Orthorhombic Cd9Li from first principles

This crystal was modelled from Ag9Cu (Pmmm) by replacing Cu by Li, then replacing Ag by Cd.

How was it computed?
Our DFT code relaxed the cell in PBEsol, with our DFT code's soft PAW datasets, plane waves to 420 eV, Gaussian smearing of 0.1 eV. A copy was also relaxed with the hybrid HISS (our DFT code), the machine-learned potential PET-MAD-S 1.6 and r2SCAN (our DFT code).

Computing times, on virtual CPUs of a shared AMD EPYC server
Method | k-points | One run
PBEsol (our DFT code) | 10×7×2 | 44 s on 1 CPU
r2SCAN (our DFT code) | 10×7×2 | 48 s on 1 CPU
HISS (our DFT code) | 10×7×2 | 49 s on 8 CPUs
PET-MAD-S 1.6 | n/a | under 1 s on 1 CPU
One run is the wall time to compute the 10-atom cell from scratch, at fixed geometry with those k-points, plus any analysis of its bands, orbitals and charges, which differs between methods.

HISS tends to make a metal's bands too wide and its moments too large, so a GGA is often nearer to measurement. HISS is a doubly range-separated hybrid on PBE, with exact exchange only at middle range. The density of states is a broadened average over interpolated bands, and can be 20% or more from the value at the Fermi level itself.

Where are the atoms?
The crystal is orthorhombic (Pmmm). Its primitive cell in POSCAR format:
Cd9Li
1.0
3.0905 0 0
0 4.3495 0
0 0 15.1074
Li Cd
1 9
Direct
0 0 0
0.5 0.5 0.5
0 0 0.193
0 0 0.807
0 0 0.398
0 0 0.602
0.5 0.5 0.0953
0.5 0.5 0.9047
0.5 0.5 0.2981
0.5 0.5 0.7019

What is known of its stability?
At 0 K, PBEsol finds almost no stiffness against one strain.

What does the calculation predict?
Property | PBEsol | HISS | PET-MAD-S 1.6 | r2SCAN
Formation energy (eV/atom) | −0.051 | n/a | −0.059 | −0.043
Volume per atom (Å³) | 20.31 | 21.29 | 20.80 | 21.03
Bulk modulus (GPa) | n/a | n/a | 50 | n/a
Density of states at E_F (states/eV per atom) | 0.32 | 0.28 | n/a | 0.31
Highest phonon at Γ (cm⁻¹) | 300 | n/a | 287 | 291

It has no band gap in PBEsol, and the states at the Fermi level are mainly Cd p and Cd s. It has none in HISS either. OptPBE-vdW in the program VASP disagrees on the volume per atom, giving 22.80 Å³.